Crystal record: MgAuSn (P63mc)

This crystal was modelled from YAuSn (P63mc) by replacing Y by Mg.

Method
The geometry is from PBEsol (our DFT code, 420 eV cutoff) under symmetry constraints. Values from the machine-learned potential SevenNet-0 follow a separate relaxation.

Computing times, on virtual CPUs of a shared Intel Xeon (Granite Rapids) server
Method | k-points | One run
PBEsol (our DFT code) | 9×9×5 | 66 s on 1 CPU
r2SCAN (our DFT code) | 9×9×5 | 26 s on 1 CPU
SevenNet-0 | n/a | under 1 s on 1 CPU
One run is the wall time to compute the 6-atom cell from scratch, at fixed geometry with those k-points, plus any analysis of its bands, orbitals and charges, which differs between methods.

PBEsol: This metal's shear constants change too much with the k-mesh or smearing to give. The plasma energy is the unscreened one, from the bands' slopes on the Fermi surface, which was sampled on a fine grid of its own, and not on the k-mesh. It is not the plasmon's energy, which is shifted by transitions between bands. Among metals that have been measured, Drude fits to optical data mostly come within 10% of such values for simple and noble metals. They are up to about 40% lower for transition metals and their compounds, and lower still for strongly correlated ones. The mean over directions is a root mean square. Spin-orbit coupling can matter with Au: in tests on metals with 5d elements, it lowered the plasma energy by 5% typically and 17% at most. The resistivity is only the part that phonons cause in a perfect, ordered crystal, by the Boltzmann equation with harmonic phonons and no thermal expansion. In tests, half of 39 compounds measured 1.2 to 2 times PBEsol's, in part from their defects. A third measured more, carbides often several times as much, and a few somewhat less. Spin-orbit coupling is left out, and can matter with Au: in tests with Ta, W, Re, Ir and Pt, leaving it out put the resistivity 4 to 36% low. The mean over directions is the inverse of the mean conductivity, and is near a polycrystal's value.

Properties
Formation energy (eV/atom): PBEsol gives −0.363, SevenNet-0 gives −0.389
Volume per atom (Å³): PBEsol gives 21.95, SevenNet-0 gives 22.87
Resistivity from phonons at 300 K (mean over directions), in μΩ cm: PBEsol gives 13.3
Drude plasma energy (mean over directions), in eV: PBEsol gives 6.02

It has no band gap in PBEsol. Local-orbital PBE in the program CP2K has no result, as it failed a test of convergence.

Stability
At 0 K, PBEsol finds no imaginary vibration in a supercell of 108 atoms.

Structure
The crystal is hexagonal (P63mc). Its primitive cell in fractional coordinates:
a, b, c = 4.432, 4.432, 7.742 Å; α, β, γ = 90°, 90°, 120°
Mg 0 0 0.7275
Mg 0 0 0.2275
Sn 0.3333 0.6667 0.9625
Sn 0.6667 0.3333 0.4625
Au 0.6667 0.3333 0.1023
Au 0.3333 0.6667 0.6023